Relaxed structures: Ge3Si

Films of Ge3Si with (11-20) faces were cut to different thicknesses. Hydrogen caps every broken bond. The in-plane lattice was held at the bulk's, and all atoms relaxed.

The (11-20) surface of Ge3Si (P3m1), 6.0 Å film, hydrogen-capped, relaxed in PBE (GPAW):
20
Lattice="6.6089 0 0 0 6.9371 0 0 0 19.5604" pbc="T T F"
H 0.035 2.723 6.51
H 6.573 6.532 6.51
H 3.216 2.805 6.601
H 3.422 6.473 6.555
Si 3.73 3.488 7.84
Ge 6.149 3.479 7.791
Ge 0.433 5.772 7.797
Ge 2.905 5.758 7.85
Si 3.726 0.016 9.78
Ge 6.161 0.005 9.78
Ge 0.42 2.317 9.78
Ge 2.914 2.303 9.78
Si 3.73 3.488 11.72
Ge 2.905 5.758 11.71
Ge 6.149 3.479 11.77
Ge 0.433 5.772 11.763
H 0.035 2.723 13.05
H 3.216 2.805 12.959
H 3.422 6.473 13.005
H 6.573 6.532 13.051

The (11-20) surface of Ge3Si (P3m1), 8.0 Å film, hydrogen-capped, relaxed in PBE (GPAW):
24
Lattice="6.6089 0 0 0 6.9371 0 0 0 21.5632" pbc="T T F"
H 0.027 2.719 6.498
H 6.582 6.537 6.502
H 3.206 2.803 6.613
H 3.431 6.478 6.573
Si 3.731 3.489 7.847
Ge 6.149 3.48 7.779
Ge 0.433 5.769 7.789
Ge 2.905 5.757 7.862
Si 3.722 0.008 9.8
Ge 6.162 0 9.777
Ge 0.418 2.318 9.774
Ge 2.918 2.307 9.795
Si 3.722 3.476 11.764
Ge 6.162 3.469 11.786
Ge 0.418 5.787 11.79
Ge 2.918 5.775 11.768
Si 3.731 0.02 13.716
Ge 2.905 2.288 13.701
Ge 6.149 0.011 13.784
Ge 0.433 2.301 13.774
H 3.431 3.009 14.99
H 3.206 6.272 14.95
H 6.582 3.069 15.061
H 0.027 6.187 15.065

The (11-20) surface of Ge3Si (P3m1), 10.0 Å film, hydrogen-capped, relaxed in PBE (GPAW):
28
Lattice="6.6089 0 0 0 6.9371 0 0 0 23.5661" pbc="T T F"
H 0.02 2.719 6.491
H 6.588 6.535 6.491
H 3.199 2.803 6.627
H 3.438 6.476 6.582
Ge 6.149 3.48 7.774
Ge 0.433 5.769 7.782
Si 3.731 3.489 7.858
Ge 2.904 5.757 7.869
Si 3.722 0.009 9.807
Ge 6.161 0.002 9.768
Ge 0.419 2.316 9.767
Ge 2.918 2.306 9.806
Si 3.718 3.47 11.783
Ge 6.162 3.466 11.783
Ge 0.416 5.788 11.783
Ge 2.922 5.78 11.783
Si 3.722 0.009 13.759
Ge 6.161 0.002 13.799
Ge 0.419 2.316 13.799
Ge 2.918 2.306 13.76
Si 3.731 3.489 15.708
Ge 2.904 5.757 15.697
Ge 6.149 3.48 15.792
Ge 0.433 5.769 15.785
H 3.199 2.803 16.94
H 3.438 6.476 16.984
H 0.02 2.719 17.075
H 6.588 6.535 17.075

The (11-20) surface of Ge3Si (P3m1), 12.0 Å film, hydrogen-capped, relaxed in PBE (GPAW):
32
Lattice="6.6089 0 0 0 6.9371 0 0 0 25.569" pbc="T T F"
H 0.014 2.719 6.482
H 6.595 6.534 6.485
H 3.194 2.803 6.635
H 3.443 6.477 6.593
Ge 6.148 3.479 7.769
Ge 0.433 5.769 7.777
Si 3.731 3.489 7.864
Ge 2.904 5.756 7.877
Si 3.722 0.009 9.816
Ge 6.161 0.002 9.763
Ge 0.419 2.315 9.761
Ge 2.918 2.306 9.813
Si 3.719 3.471 11.79
Ge 6.162 3.467 11.774
Ge 0.417 5.786 11.777
Ge 2.921 5.78 11.793
Si 3.719 0.003 13.779
Ge 0.417 2.317 13.792
Ge 2.921 2.311 13.776
Ge 6.162 6.936 13.795
Si 3.722 3.477 15.753
Ge 6.161 3.471 15.806
Ge 0.419 5.784 15.808
Ge 2.918 5.775 15.756
Si 3.731 0.02 17.705
Ge 2.904 2.288 17.692
Ge 6.148 0.011 17.8
Ge 0.433 2.3 17.791
H 3.194 6.272 18.934
H 3.443 3.008 18.976
H 6.595 3.066 19.084
H 0.014 6.188 19.087
